Relaxed structures: Sc3InN4

One point defect at a time was put into Sc3InN4: N vacancy (site 1 of 3); N vacancy (site 3 of 3); Li interstitial. The perfect cell has 32 atoms. Its lattice was held, and the atoms relaxed.

Sc3InN4 (Pmmm), relaxed in r2SCAN (VASP):
{"group": "Pmmm", "cell": {"a": 3.224, "b": 4.557, "c": 6.417}, "sites": [["In", "1c", 0, 0, 0.5], ["N", "1e", 0, 0.5, 0], ["N", "1g", 0, 0.5, 0.5], ["N", "2s", 0.5, 0, 0.2398], ["Sc", "1a", 0, 0, 0], ["Sc", "2t", 0.5, 0.5, 0.2487]]}

A neutral N vacancy (site 1 of 3) in Sc3InN4 (Pmmm), 32-atom cell, relaxed in r2SCAN (VASP):
{"group": "Fmmm", "cell": {"a": 9.115, "b": 12.833, "c": 12.897}, "sites": [["In", "8e", 0.25, 0.25, 0], ["In", "8f", 0.25, 0.25, 0.25], ["N", "4b", 0, 0, 0.5], ["N", "8c", 0, 0.25, 0.25], ["N", "8h", 0, 0.2486, 0], ["N", "8i", 0, 0, 0.2494], ["N", "32p", 0.2489, 0.1198, 0.1245], ["Sc", "8d", 0.25, 0, 0.25], ["Sc", "8g", 0.2422, 0, 0.5], ["Sc", "16m", 0, 0.1239, 0.3755], ["Sc", "16m", 0, 0.1291, 0.13]]}

A neutral N vacancy (site 1 of 3) in Sc3InN4 (Pmmm), 32-atom cell, relaxed in PBE (VASP):
{"group": "Fmmm", "cell": {"a": 9.151, "b": 12.883, "c": 12.947}, "sites": [["In", "8e", 0.25, 0.25, 0], ["In", "8f", 0.25, 0.25, 0.25], ["N", "4b", 0, 0, 0.5], ["N", "8c", 0, 0.25, 0.25], ["N", "8h", 0, 0.2486, 0], ["N", "8i", 0, 0, 0.2494], ["N", "32p", 0.2488, 0.1189, 0.1244], ["Sc", "8d", 0.25, 0, 0.25], ["Sc", "8g", 0.2421, 0, 0.5], ["Sc", "16m", 0, 0.1236, 0.3755], ["Sc", "16m", 0, 0.1291, 0.1303]]}

A neutral N vacancy (site 3 of 3) in Sc3InN4 (Pmmm), 32-atom cell, relaxed in r2SCAN (VASP):
{"group": "Fmmm", "cell": {"a": 9.115, "b": 12.833, "c": 12.897}, "sites": [["In", "8d", 0.25, 0, 0.25], ["In", "8g", 0.2358, 0, 0], ["N", "4b", 0, 0, 0.5], ["N", "8c", 0, 0.25, 0.25], ["N", "8h", 0, 0.2492, 0], ["N", "8i", 0, 0, 0.2489], ["N", "32p", 0.2483, 0.1299, 0.1252], ["Sc", "8e", 0.25, 0.25, 0], ["Sc", "8f", 0.25, 0.25, 0.25], ["Sc", "16m", 0, 0.1231, 0.3776], ["Sc", "16m", 0, 0.1319, 0.1311]]}

A neutral N vacancy (site 3 of 3) in Sc3InN4 (Pmmm), 32-atom cell, relaxed in PBE (VASP):
{"group": "Fmmm", "cell": {"a": 9.151, "b": 12.883, "c": 12.947}, "sites": [["In", "8d", 0.25, 0, 0.25], ["In", "8g", 0.2334, 0, 0], ["N", "4b", 0, 0, 0.5], ["N", "8c", 0, 0.25, 0.25], ["N", "8h", 0, 0.2493, 0], ["N", "8i", 0, 0, 0.249], ["N", "32p", 0.2481, 0.1308, 0.1252], ["Sc", "8e", 0.25, 0.25, 0], ["Sc", "8f", 0.25, 0.25, 0.25], ["Sc", "16m", 0, 0.1229, 0.378], ["Sc", "16m", 0, 0.1325, 0.1315]]}

A neutral Li interstitial in Sc3InN4 (Pmmm), 32-atom cell, spin-polarized, relaxed in r2SCAN (VASP):
{"group": "Fmm2", "cell": {"a": 12.833, "b": 12.897, "c": 9.115}, "sites": [["In", "8c", 0, 0.122, 0.3784], ["In", "8c", 0, 0.1404, 0.8903], ["Li", "4a", 0, 0, 0.7508], ["N", "8c", 0, 0.1232, 0.6282], ["N", "8c", 0, 0.1263, 0.1302], ["N", "8d", 0.1249, 0, 0.8707], ["N", "8d", 0.1317, 0, 0.3725], ["N", "16e", 0.131, 0.2477, 0.3759], ["N", "16e", 0.2479, 0.1249, 0.1229], ["Sc", "8d", 0.1231, 0, 0.1231], ["Sc", "8d", 0.1392, 0, 0.6101], ["Sc", "16e", 0.1264, 0.2479, 0.6272], ["Sc", "16e", 0.2473, 0.1251, 0.8721]]}

A neutral Li interstitial in Sc3InN4 (Pmmm), 32-atom cell, spin-polarized, relaxed in PBE (VASP):
{"group": "Fmm2", "cell": {"a": 12.883, "b": 12.947, "c": 9.151}, "sites": [["In", "8c", 0, 0.1218, 0.3788], ["In", "8c", 0, 0.1409, 0.8906], ["Li", "4a", 0, 0, 0.7511], ["N", "8c", 0, 0.1233, 0.6285], ["N", "8c", 0, 0.1262, 0.1306], ["N", "8d", 0.1255, 0, 0.8703], ["N", "8d", 0.1326, 0, 0.3724], ["N", "16e", 0.132, 0.2477, 0.3758], ["N", "16e", 0.2479, 0.1249, 0.1228], ["Sc", "8d", 0.1231, 0, 0.123], ["Sc", "8d", 0.1398, 0, 0.6096], ["Sc", "16e", 0.1265, 0.2479, 0.6273], ["Sc", "16e", 0.2471, 0.1251, 0.8719]]}
